Computed properties of Au3Zn (R-3m)

Au3Zn was derived from Cu3Zn (R-3m) by replacing Cu by Au.

The geometry is from LDA (VASP, 500 eV cutoff) under symmetry constraints. Values from the machine-learned potential PET-OMat-S follow a separate relaxation.

Computing times, on virtual CPUs of a shared server
Method | k-points | One run
LDA (VASP) | 15×15×15 | 3.1 min on 1 CPU
MS2 (VASP) | 15×15×15 | 6.7 min on 6 CPUs
PET-OMat-S | n/a | under 1 s on 1 CPU
One run is the wall time to compute the 4-atom cell from scratch, at fixed geometry with those k-points, plus any analysis of its bands, orbitals and charges, which differs between methods.

The density of states is a broadened average over interpolated bands, and can be 20% or more from the value at the Fermi level itself. The Fermi velocity is from interpolated bands, which at times puts it 10 to 20% too low.

The crystal is trigonal (R-3m). Its primitive cell in POSCAR format:
Au3Zn
1.0
-2.8744 0 0
1.4372 -2.4893 0
1.4372 0.8298 8.9048
Au Zn
3 1
Direct
0.5121 0.256 0.7681
0 0.5 0.5
0.4879 0.744 0.2319
0 0 0

Property | Method and value
Formation energy (eV/atom) | LDA gives −0.089, PET-OMat-S gives −0.098
Volume per atom (Å³) | LDA gives 15.93, PET-OMat-S gives 17.28
Bulk modulus (GPa) | PET-OMat-S gives 118
Density of states at E_F (states/eV per atom) | LDA gives 0.29
Shear modulus (GPa) | PET-OMat-S gives 11
Debye temperature from elasticity (K) | PET-OMat-S gives 109
Highest phonon at Γ (cm⁻¹) | PET-OMat-S gives 193
Mean Fermi velocity (10⁵ m/s) | LDA gives 10.4

It has no band gap in LDA. Local-orbital PBEsol in the program SIESTA disagrees on the Debye temperature from elasticity, giving 183 K.

At 0 K, local-orbital PBEsol in the program SIESTA finds no imaginary vibration at the zone centre.